Relaxed structures: Ru3Pt

Films of Ru3Pt with (100) faces were cut to different thicknesses. Each has the bulk's composition, and bare surfaces. Indices refer to the conventional cell of the ordered crystal (Imm2). On the hexagonal axes of the simpler crystal in which Ru and Pt aren't told apart, (100) is of the type {11-20}. The in-plane lattice was held at the bulk's, and all atoms relaxed.

The (100) surface of Ru3Pt (Imm2), 4.1 Å film, relaxed in r2SCAN:
12
Lattice="4.72 0 0 0 8.6593 0 0 0 15.7126" pbc="T T F"
Pt 0.811 4.33 6.419
Ru 4.076 2.107 6.638
Ru 4.076 6.553 6.638
Ru 0.492 0 6.673
Pt 2.797 0 7.856
Ru 1.694 2.351 7.856
Ru 3.227 4.33 7.856
Ru 1.694 6.308 7.856
Ru 0.492 0 9.039
Ru 4.076 2.107 9.074
Ru 4.076 6.553 9.074
Pt 0.811 4.33 9.294

The (100) surface of Ru3Pt (Imm2), 5.4 Å film, relaxed in r2SCAN:
16
Lattice="4.72 0 0 0 8.6593 0 0 0 17.0688" pbc="T T F"
Pt 0.665 4.33 6.424
Ru 0.645 0 6.708
Ru 4.079 2.103 6.695
Ru 4.079 6.556 6.695
Pt 2.989 0 7.805
Ru 1.667 2.267 7.821
Ru 3.09 4.33 7.818
Ru 1.667 6.393 7.821
Ru 4.027 2.063 9.248
Ru 4.027 6.596 9.248
Ru 0.73 0 9.251
Pt 0.629 4.33 9.264
Ru 1.719 2.227 10.374
Ru 3.005 4.33 10.361
Ru 1.719 6.433 10.374
Pt 3.025 0 10.644

The (100) surface of Ru3Pt (Imm2), 6.8 Å film, relaxed in r2SCAN:
20
Lattice="4.72 0 0 0 8.6593 0 0 0 18.4251" pbc="T T F"
Pt 0.782 4.33 6.406
Ru 0.627 0 6.652
Ru 4.044 2.14 6.657
Ru 4.044 6.519 6.657
Pt 2.98 0 7.778
Ru 1.646 2.242 7.824
Ru 3.161 4.33 7.832
Ru 1.646 6.418 7.824
Ru 0.711 0 9.213
Ru 3.922 2.118 9.213
Pt 0.786 4.33 9.213
Ru 3.922 6.541 9.213
Pt 2.98 0 10.647
Ru 1.646 2.242 10.601
Ru 3.161 4.33 10.594
Ru 1.646 6.418 10.601
Ru 0.627 0 11.773
Ru 4.044 2.14 11.768
Ru 4.044 6.519 11.768
Pt 0.782 4.33 12.019

The (100) surface of Ru3Pt (Imm2), 8.1 Å film, relaxed in r2SCAN:
24
Lattice="4.72 0 0 0 8.6593 0 0 0 19.7814" pbc="T T F"
Pt 0.759 4.33 6.445
Ru 0.658 0 6.669
Ru 4.017 2.14 6.657
Ru 4.017 6.519 6.657
Pt 3.014 0 7.796
Ru 1.649 2.211 7.819
Ru 3.127 4.33 7.794
Ru 1.649 6.448 7.819
Ru 0.772 0 9.216
Ru 3.94 2.157 9.202
Pt 0.777 4.33 9.189
Ru 3.94 6.503 9.202
Pt 3.137 0 10.592
Ru 1.58 2.173 10.58
Ru 3.132 4.33 10.566
Ru 1.58 6.486 10.58
Ru 0.767 0 11.987
Ru 4.009 2.119 11.962
Pt 0.654 4.33 11.985
Ru 4.009 6.541 11.962
Ru 1.657 2.189 13.124
Ru 3.018 4.33 13.113
Ru 1.657 6.47 13.124
Pt 3.119 0 13.336
